Relaxed structures: Ag2In5

In Ag2In5, one In atom in 25 (site 2 of 3) was replaced by Al, Ge or Cd. All runs used one cell of 35 atoms, in which the atoms and the lattice relaxed.

Ag2In5 (I4/mmm), relaxed in r2SCAN (doubtful: the k-mesh, or the interpolation on it, may be too coarse):
{"group": "I4/mmm", "cell": {"a": 3.188, "c": 32.07}, "sites": [["Ag", "4e", 0, 0, 0.278], ["In", "2a", 0, 0, 0], ["In", "4e", 0, 0, 0.1606], ["In", "4e", 0, 0, 0.4181]]}

Ag2In5 (I4/mmm), relaxed in PBEsol (doubtful: the k-mesh, or the interpolation on it, may be too coarse):
{"group": "I4/mmm", "cell": {"a": 3.166, "c": 31.551}, "sites": [["Ag", "4e", 0, 0, 0.2779], ["In", "2a", 0, 0, 0], ["In", "4e", 0, 0, 0.161], ["In", "4e", 0, 0, 0.4183]]}

Ag2In5 (I4/mmm), relaxed in HSE06 (doubtful: the k-mesh, or the interpolation on it, may be too coarse):
{"group": "I4/mmm", "cell": {"a": 3.208, "c": 32.201}, "sites": [["Ag", "4e", 0, 0, 0.2783], ["In", "2a", 0, 0, 0], ["In", "4e", 0, 0, 0.1602], ["In", "4e", 0, 0, 0.4182]]}

Ag2In5 (I4/mmm), relaxed in HSE12 (doubtful: the k-mesh, or the interpolation on it, may be too coarse):
{"group": "I4/mmm", "cell": {"a": 3.2, "c": 32.195}, "sites": [["Ag", "4e", 0, 0, 0.2784], ["In", "2a", 0, 0, 0], ["In", "4e", 0, 0, 0.1599], ["In", "4e", 0, 0, 0.4182]]}

Al substituting for In (site 2 of 3) in Ag2In5 (I4/mmm), 1 in 25, relaxed in r2SCAN (doubtful: the k-mesh, or the interpolation on it, may be too coarse):
{"group": "I4", "cell": {"a": 7.101, "c": 32.002}, "sites": [["Ag", "2a", 0, 0, 0.32], ["Ag", "2a", 0, 0, 0.8787], ["Ag", "8c", 0.0962, 0.2998, 0.3768], ["Ag", "8c", 0.0971, 0.2932, 0.8206], ["Al", "2a", 0, 0, 0.765], ["In", "2a", 0, 0, 0.0188], ["In", "2a", 0, 0, 0.1812], ["In", "2a", 0, 0, 0.439], ["In", "2a", 0, 0, 0.6004], ["In", "8c", 0.0975, 0.2968, 0.6839], ["In", "8c", 0.0987, 0.3009, 0.1005], ["In", "8c", 0.1002, 0.3004, 0.9392], ["In", "8c", 0.101, 0.2998, 0.518], ["In", "8c", 0.1097, 0.3017, 0.2601]]}

Al substituting for In (site 2 of 3) in Ag2In5 (I4/mmm), 1 in 25, relaxed in PBEsol (doubtful: the k-mesh, or the interpolation on it, may be too coarse):
{"group": "I4", "cell": {"a": 7.056, "c": 31.476}, "sites": [["Ag", "2a", 0, 0, 0.3205], ["Ag", "2a", 0, 0, 0.8785], ["Ag", "8c", 0.0968, 0.3007, 0.3768], ["Ag", "8c", 0.0979, 0.2933, 0.8206], ["Al", "2a", 0, 0, 0.7655], ["In", "2a", 0, 0, 0.019], ["In", "2a", 0, 0, 0.1813], ["In", "2a", 0, 0, 0.4384], ["In", "2a", 0, 0, 0.6002], ["In", "8c", 0.0974, 0.2968, 0.6835], ["In", "8c", 0.099, 0.3007, 0.1007], ["In", "8c", 0.1004, 0.3001, 0.5183], ["In", "8c", 0.1005, 0.3003, 0.9388], ["In", "8c", 0.1076, 0.3014, 0.2605]]}

Al substituting for In (site 2 of 3) in Ag2In5 (I4/mmm), 1 in 25, relaxed in HSE06 (doubtful: the k-mesh, or the interpolation on it, may be too coarse):
{"group": "I4", "cell": {"a": 7.144, "c": 32.132}, "sites": [["Ag", "2a", 0, 0, 0.3199], ["Ag", "2a", 0, 0, 0.879], ["Ag", "8c", 0.0967, 0.3001, 0.3771], ["Ag", "8c", 0.0973, 0.2929, 0.8203], ["Al", "2a", 0, 0, 0.7637], ["In", "2a", 0, 0, 0.0185], ["In", "2a", 0, 0, 0.1817], ["In", "2a", 0, 0, 0.4394], ["In", "2a", 0, 0, 0.6003], ["In", "8c", 0.0969, 0.2971, 0.6836], ["In", "8c", 0.0988, 0.3002, 0.1006], ["In", "8c", 0.1003, 0.3001, 0.5182], ["In", "8c", 0.1005, 0.3004, 0.9397], ["In", "8c", 0.109, 0.3017, 0.2599]]}

Al substituting for In (site 2 of 3) in Ag2In5 (I4/mmm), 1 in 25, relaxed in HSE12 (doubtful: the k-mesh, or the interpolation on it, may be too coarse):
{"group": "I4", "cell": {"a": 7.129, "c": 32.121}, "sites": [["Ag", "2a", 0, 0, 0.3199], ["Ag", "2a", 0, 0, 0.8791], ["Ag", "8c", 0.097, 0.3001, 0.3773], ["Ag", "8c", 0.0973, 0.2931, 0.8202], ["Al", "2a", 0, 0, 0.7631], ["In", "2a", 0, 0, 0.0184], ["In", "2a", 0, 0, 0.1818], ["In", "2a", 0, 0, 0.4396], ["In", "2a", 0, 0, 0.6003], ["In", "8c", 0.0971, 0.2972, 0.6836], ["In", "8c", 0.0986, 0.3002, 0.1006], ["In", "8c", 0.1002, 0.3, 0.5182], ["In", "8c", 0.1004, 0.3004, 0.9399], ["In", "8c", 0.109, 0.3017, 0.2597]]}

Ge substituting for In (site 2 of 3) in Ag2In5 (I4/mmm), 1 in 25, relaxed in r2SCAN (doubtful: the k-mesh, or the interpolation on it, may be too coarse):
{"group": "I4", "cell": {"a": 7.088, "c": 32.218}, "sites": [["Ag", "2a", 0, 0, 0.3196], ["Ag", "2a", 0, 0, 0.8769], ["Ag", "8c", 0.0988, 0.2964, 0.3779], ["Ag", "8c", 0.0995, 0.3045, 0.8219], ["Ge", "2a", 0, 0, 0.769], ["In", "2a", 0, 0, 0.0186], ["In", "2a", 0, 0, 0.1808], ["In", "2a", 0, 0, 0.4403], ["In", "2a", 0, 0, 0.5995], ["In", "8c", 0.0978, 0.2963, 0.682], ["In", "8c", 0.098, 0.3003, 0.1009], ["In", "8c", 0.0994, 0.299, 0.9391], ["In", "8c", 0.1015, 0.3006, 0.5177], ["In", "8c", 0.1127, 0.3041, 0.2594]]}

Ge substituting for In (site 2 of 3) in Ag2In5 (I4/mmm), 1 in 25, relaxed in PBEsol (doubtful: the k-mesh, or the interpolation on it, may be too coarse):
{"group": "I4", "cell": {"a": 7.041, "c": 31.653}, "sites": [["Ag", "2a", 0, 0, 0.3204], ["Ag", "2a", 0, 0, 0.878], ["Ag", "8c", 0.0973, 0.2994, 0.3773], ["Ag", "8c", 0.0991, 0.2982, 0.8214], ["Ge", "2a", 0, 0, 0.7654], ["In", "2a", 0, 0, 0.0187], ["In", "2a", 0, 0, 0.1817], ["In", "2a", 0, 0, 0.4389], ["In", "2a", 0, 0, 0.5996], ["In", "8c", 0.0978, 0.2967, 0.6824], ["In", "8c", 0.0987, 0.2999, 0.1008], ["In", "8c", 0.1006, 0.2994, 0.9388], ["In", "8c", 0.1007, 0.3, 0.5182], ["In", "8c", 0.1081, 0.3029, 0.2604]]}

Ge substituting for In (site 2 of 3) in Ag2In5 (I4/mmm), 1 in 25, relaxed in HSE06 (doubtful: the k-mesh, or the interpolation on it, may be too coarse):
{"group": "I4", "cell": {"a": 7.132, "c": 32.321}, "sites": [["Ag", "2a", 0, 0, 0.3198], ["Ag", "2a", 0, 0, 0.8783], ["Ag", "8c", 0.0968, 0.2989, 0.3778], ["Ag", "8c", 0.099, 0.2982, 0.8213], ["Ge", "2a", 0, 0, 0.7643], ["In", "2a", 0, 0, 0.0187], ["In", "2a", 0, 0, 0.182], ["In", "2a", 0, 0, 0.4399], ["In", "2a", 0, 0, 0.5996], ["In", "8c", 0.0977, 0.3003, 0.101], ["In", "8c", 0.0985, 0.2964, 0.6821], ["In", "8c", 0.1006, 0.2994, 0.9397], ["In", "8c", 0.1011, 0.3003, 0.5179], ["In", "8c", 0.11, 0.3041, 0.2595]]}

Ge substituting for In (site 2 of 3) in Ag2In5 (I4/mmm), 1 in 25, relaxed in HSE12 (doubtful: the k-mesh, or the interpolation on it, may be too coarse):
{"group": "I4", "cell": {"a": 7.115, "c": 32.32}, "sites": [["Ag", "2a", 0, 0, 0.3197], ["Ag", "2a", 0, 0, 0.8785], ["Ag", "8c", 0.097, 0.2989, 0.378], ["Ag", "8c", 0.0991, 0.2983, 0.8212], ["Ge", "2a", 0, 0, 0.7639], ["In", "2a", 0, 0, 0.0187], ["In", "2a", 0, 0, 0.182], ["In", "2a", 0, 0, 0.4402], ["In", "2a", 0, 0, 0.5996], ["In", "8c", 0.0978, 0.3003, 0.101], ["In", "8c", 0.0986, 0.2965, 0.682], ["In", "8c", 0.1007, 0.2994, 0.94], ["In", "8c", 0.1011, 0.3003, 0.5179], ["In", "8c", 0.1102, 0.3043, 0.2593]]}

Cd substituting for In (site 2 of 3) in Ag2In5 (I4/mmm), 1 in 25, relaxed in r2SCAN (doubtful: the k-mesh, or the interpolation on it, may be too coarse):
{"group": "I4", "cell": {"a": 7.175, "c": 31.49}, "sites": [["Ag", "2a", 0, 0, 0.321], ["Ag", "2a", 0, 0, 0.8773], ["Ag", "8c", 0.0986, 0.2995, 0.8214], ["Ag", "8c", 0.0993, 0.2985, 0.3774], ["Cd", "2a", 0, 0, 0.7614], ["In", "2a", 0, 0, 0.0184], ["In", "2a", 0, 0, 0.1823], ["In", "2a", 0, 0, 0.4396], ["In", "2a", 0, 0, 0.6008], ["In", "8c", 0.0985, 0.2997, 0.6826], ["In", "8c", 0.0993, 0.2999, 0.9389], ["In", "8c", 0.0997, 0.2995, 0.1004], ["In", "8c", 0.1007, 0.2999, 0.5186], ["In", "8c", 0.1047, 0.3001, 0.2605]]}

Cd substituting for In (site 2 of 3) in Ag2In5 (I4/mmm), 1 in 25, relaxed in PBEsol (doubtful: the k-mesh, or the interpolation on it, may be too coarse):
{"group": "I4", "cell": {"a": 7.138, "c": 30.864}, "sites": [["Ag", "2a", 0, 0, 0.3209], ["Ag", "2a", 0, 0, 0.8775], ["Ag", "8c", 0.0983, 0.299, 0.8216], ["Ag", "8c", 0.0989, 0.2979, 0.3774], ["Cd", "2a", 0, 0, 0.7613], ["In", "2a", 0, 0, 0.0184], ["In", "2a", 0, 0, 0.1824], ["In", "2a", 0, 0, 0.4395], ["In", "2a", 0, 0, 0.6005], ["In", "8c", 0.099, 0.2997, 0.6822], ["In", "8c", 0.0992, 0.3001, 0.9385], ["In", "8c", 0.1, 0.2996, 0.1004], ["In", "8c", 0.101, 0.3001, 0.5188], ["In", "8c", 0.105, 0.3008, 0.2611]]}

Cd substituting for In (site 2 of 3) in Ag2In5 (I4/mmm), 1 in 25, relaxed in HSE06 (doubtful: the k-mesh, or the interpolation on it, may be too coarse):
{"group": "I4", "cell": {"a": 7.234, "c": 31.497}, "sites": [["Ag", "2a", 0, 0, 0.3209], ["Ag", "2a", 0, 0, 0.8778], ["Ag", "8c", 0.0986, 0.2988, 0.8212], ["Ag", "8c", 0.099, 0.2988, 0.3777], ["Cd", "2a", 0, 0, 0.7605], ["In", "2a", 0, 0, 0.0185], ["In", "2a", 0, 0, 0.1824], ["In", "2a", 0, 0, 0.44], ["In", "2a", 0, 0, 0.6007], ["In", "8c", 0.0991, 0.3002, 0.6822], ["In", "8c", 0.0994, 0.2999, 0.9394], ["In", "8c", 0.0999, 0.2995, 0.1003], ["In", "8c", 0.1008, 0.2999, 0.5187], ["In", "8c", 0.104, 0.3002, 0.2603]]}

Cd substituting for In (site 2 of 3) in Ag2In5 (I4/mmm), 1 in 25, relaxed in HSE12 (doubtful: the k-mesh, or the interpolation on it, may be too coarse):
{"group": "I4", "cell": {"a": 7.22, "c": 31.458}, "sites": [["Ag", "2a", 0, 0, 0.3208], ["Ag", "2a", 0, 0, 0.878], ["Ag", "8c", 0.0987, 0.2984, 0.821], ["Ag", "8c", 0.0989, 0.2992, 0.3779], ["Cd", "2a", 0, 0, 0.76], ["In", "2a", 0, 0, 0.0184], ["In", "2a", 0, 0, 0.1825], ["In", "2a", 0, 0, 0.4402], ["In", "2a", 0, 0, 0.6007], ["In", "8c", 0.0986, 0.3002, 0.6821], ["In", "8c", 0.0993, 0.299, 0.1003], ["In", "8c", 0.0996, 0.2999, 0.9397], ["In", "8c", 0.1004, 0.2998, 0.5188], ["In", "8c", 0.1038, 0.3002, 0.2601]]}
